Crystal record: HfTaNb2C4 (P-6m2)

HfTaNb2C4 was derived from TaNbC2 (P3m1; itself made from TaN by substitution) by making a 1 + 1 superlattice of Ta and Hf (0001) planes.

How was it computed?
VASP relaxed the cell in PBE, with PBE PAW potentials (C, Nb_sv, Hf_pv, Ta_pv), a 520 eV cutoff, Gaussian smearing of 0.1 eV. A copy was also relaxed with the machine-learned potential MACE-MPA-0.

Computing times, on virtual CPUs of a shared server
Method | k-points | One run
PBE (VASP) | 12×12×4 | not given
r2SCAN (GPAW) | 12×12×4 | 3.1 min on 4 CPUs
MACE-MPA-0 | n/a | under 1 s on 1 CPU
One run is the wall time to compute the 8-atom cell from scratch, at fixed geometry with those k-points, plus any analysis of its bands, orbitals and charges, which differs between methods.

The density of states is a broadened average over interpolated bands, and can be 20% or more from the value at the Fermi level itself. The formation energy's elemental references include diamond-cubic C.

Where are the atoms?
data_HfTaNb2C4
_symmetry_space_group_name_H-M 'P-6m2'
_symmetry_Int_Tables_number 187
_cell_length_a 3.742
_cell_length_b 3.742
_cell_length_c 8.956
_cell_angle_alpha 90
_cell_angle_beta 90
_cell_angle_gamma 120
loop_
_atom_site_label
_atom_site_fract_x
_atom_site_fract_y
_atom_site_fract_z
C1 0.6667 0.3333 0
C2 0.6667 0.3333 0.5
C3 0.3333 0.6667 0.253
Nb1 0.6667 0.3333 0.2548
Hf1 0.3333 0.6667 0
Ta1 0.3333 0.6667 0.5

What is known of its stability?
At 0 K, MACE-MPA-0 finds no imaginary vibration in a supercell of 32 atoms.

What does the calculation predict?
Property | PBE | MACE-MPA-0
Formation energy (eV/atom) | −0.545 | −0.502
Volume per atom (Å³) | 13.58 | 13.38
Bulk modulus (GPa) | n/a | 278
Density of states within 0.4 eV of E_F (states/eV per atom) | 0.32 | n/a

It has no band gap in PBE, and the states at the Fermi level are mainly Nb d and Ta d.